Relaxed structures: CrSi2

In CrSi2, one Si atom in 18 was replaced by Fe, Co or Cu. All runs used one cell of 27 atoms, in which the atoms and the lattice relaxed.

Fe substituting for Si in CrSi2 (P6222), 1 in 18, spin-polarized, relaxed in r2SCAN (VASP):
27
Lattice="-6.5972 3.7953 -0.0149 0 -7.5906 0 -2.1845 3.7953 6.2936" pbc="T T T"
Fe 0 -6.218 0
Cr -4.344 -3.826 0
Cr 0 -3.745 0
Si -4.443 -1.303 -0.009
Si 0 -1.159 0
Si -4.406 1.252 -0.004
Si -1.08 0.626 2.048
Si -1.079 -4.443 2.108
Si -3.263 -3.19 2.085
Cr -1.089 -1.911 2.096
Si -3.309 -0.624 2.069
Si -5.488 0.631 2.099
Cr -3.3 1.894 2.092
Si -5.5 3.171 2.079
Cr -5.469 -1.899 2.156
Cr -3.313 -1.899 4.122
Si -5.472 -0.624 4.209
Si -7.701 0.626 4.231
Si -3.294 0.631 4.18
Cr -5.482 1.894 4.186
Si -7.703 3.148 4.171
Si -3.282 3.171 4.2
Si -5.518 4.401 4.193
Cr -7.693 5.68 4.182
Si -4.339 -1.303 6.287
Si -4.375 1.252 6.283
Cr -4.437 3.765 6.279

Fe substituting for Si in CrSi2 (P6222), 1 in 18, spin-polarized, relaxed in PBEsol (Quantum ESPRESSO) (doubtful):
27
Lattice="-6.5858 3.7923 -0.015 0 -7.5846 0 -2.1806 3.7923 6.2712" pbc="T T T"
Fe 0 -6.252 0
Si -2.123 -5.109 -0.002
Cr -4.341 -3.822 0.003
Cr 0 -3.76 0
Si 0 -1.145 0
Si -4.401 1.251 -0.004
Si -1.078 0.636 2.026
Si -1.081 -4.433 2.106
Si -3.262 -3.18 2.083
Cr -5.471 -1.891 2.136
Cr -1.083 -1.912 2.087
Si -3.304 -0.627 2.056
Si -5.48 0.638 2.097
Cr -3.294 1.896 2.084
Si -5.486 3.169 2.069
Cr -3.295 -1.891 4.12
Si -7.685 3.152 4.15
Si -5.463 -0.627 4.201
Si -7.688 0.636 4.231
Si -3.287 0.638 4.159
Cr -5.472 1.896 4.172
Si -3.281 3.169 4.187
Si -5.505 4.405 4.174
Cr -7.683 5.672 4.169
Si -4.366 1.251 6.26
Si -6.643 2.475 6.258
Cr -4.425 3.763 6.253

Co substituting for Si in CrSi2 (P6222), 1 in 18, spin-polarized, relaxed in r2SCAN (VASP):
27
Lattice="-6.6106 3.7962 -0.0326 0 -7.5925 0 -2.1719 3.7962 6.257" pbc="T T T"
Co 0 -6.257 0
Si -2.125 -5.128 0
Cr -4.326 -3.843 0.009
Cr 0 -3.721 0
Si 0 -1.072 0
Si -4.412 1.253 -0.011
Si -3.32 -0.619 2.037
Si -1.055 0.635 1.976
Si -1.073 -4.439 2.115
Si -3.255 -3.193 2.069
Cr -5.476 -1.892 2.144
Cr -1.084 -1.913 2.071
Si -5.497 0.623 2.075
Cr -3.288 1.889 2.079
Si -5.492 3.171 2.054
Cr -3.307 -1.892 4.081
Si -3.285 0.623 4.149
Cr -5.495 1.889 4.146
Si -7.71 3.153 4.109
Si -5.463 -0.619 4.187
Si -7.728 0.635 4.249
Si -3.29 3.171 4.171
Si -5.528 4.399 4.156
Cr -7.698 5.679 4.153
Si -4.37 1.253 6.235
Si -6.658 2.465 6.224
Cr -4.456 3.75 6.215

Co substituting for Si in CrSi2 (P6222), 1 in 18, spin-polarized, relaxed in PBEsol (Quantum ESPRESSO) (doubtful):
27
Lattice="-6.5959 3.7961 -0.0237 0 -7.5921 0 -2.1754 3.7961 6.2367" pbc="T T T"
Co 0 -6.328 0
Si -2.066 -5.14 0.006
Cr -4.328 -3.84 0.019
Cr 0 -3.739 0
Si 0 -1.102 0
Si -4.406 1.253 -0.008
Si -3.309 -0.623 2.026
Si -1.057 0.648 1.968
Si -1.074 -4.417 2.106
Si -3.256 -3.183 2.07
Cr -5.465 -1.887 2.13
Cr -1.082 -1.909 2.079
Si -5.486 0.632 2.081
Cr -3.287 1.898 2.068
Si -5.487 3.173 2.052
Cr -3.306 -1.887 4.083
Si -3.286 0.632 4.132
Cr -5.484 1.898 4.145
Si -7.698 3.175 4.107
Si -5.516 4.409 4.143
Cr -7.689 5.683 4.134
Si -5.462 -0.623 4.187
Si -7.715 0.648 4.245
Si -3.285 3.173 4.161
Si -4.365 1.253 6.221
Si -6.705 2.452 6.207
Cr -4.443 3.753 6.194

Cu substituting for Si in CrSi2 (P6222), 1 in 18, spin-polarized, relaxed in r2SCAN (VASP):
27
Lattice="-6.6051 3.8028 -0.0218 0 -7.6057 0 -2.1806 3.8028 6.2617" pbc="T T T"
Cu 0 -6.32 0
Si -2.11 -5.119 -0.005
Cr -4.336 -3.849 -0.002
Cr 0 -3.715 0
Si 0 -1.161 0
Si -4.402 1.258 -0.006
Si -3.323 -0.619 2.047
Si -1.065 0.633 2.016
Si -1.08 -4.434 2.101
Si -3.266 -3.195 2.072
Cr -1.088 -1.912 2.083
Si -5.491 0.63 2.083
Cr -3.288 1.9 2.084
Si -5.499 3.184 2.058
Cr -5.474 -1.892 2.156
Cr -3.311 -1.892 4.084
Si -7.706 3.171 4.139
Si -5.463 -0.619 4.193
Si -7.72 0.633 4.224
Si -3.295 0.63 4.157
Cr -5.498 1.9 4.156
Si -3.287 3.184 4.182
Si -5.52 4.41 4.168
Cr -7.698 5.694 4.157
Si -4.384 1.258 6.246
Si -6.676 2.487 6.245
Cr -4.449 3.757 6.242

Cu substituting for Si in CrSi2 (P6222), 1 in 18, spin-polarized, relaxed in PBEsol (Quantum ESPRESSO) (doubtful):
27
Lattice="-6.6007 3.802 -0.0212 0 -7.6041 0 -2.1796 3.802 6.247" pbc="T T T"
Cu 0 -6.32 0
Si -2.103 -5.122 -0.007
Cr -4.333 -3.846 0
Cr 0 -3.727 0
Si -4.498 -1.319 -0.014
Si 0 -1.167 0
Si -4.402 1.258 -0.009
Si -3.315 -0.624 2.043
Si -1.065 0.637 2.011
Si -1.079 -4.429 2.094
Si -3.268 -3.19 2.07
Cr -5.471 -1.893 2.147
Cr -1.085 -1.909 2.082
Si -5.491 0.633 2.08
Cr -3.288 1.901 2.074
Si -5.494 3.181 2.053
Cr -3.31 -1.893 4.079
Si -3.29 0.633 4.146
Si -7.702 3.175 4.132
Cr -7.695 5.695 4.144
Si -5.466 -0.624 4.183
Si -7.715 0.637 4.215
Cr -5.493 1.901 4.151
Si -3.286 3.181 4.173
Si -5.513 4.414 4.156
Si -4.378 1.258 6.235
Cr -4.447 3.758 6.226
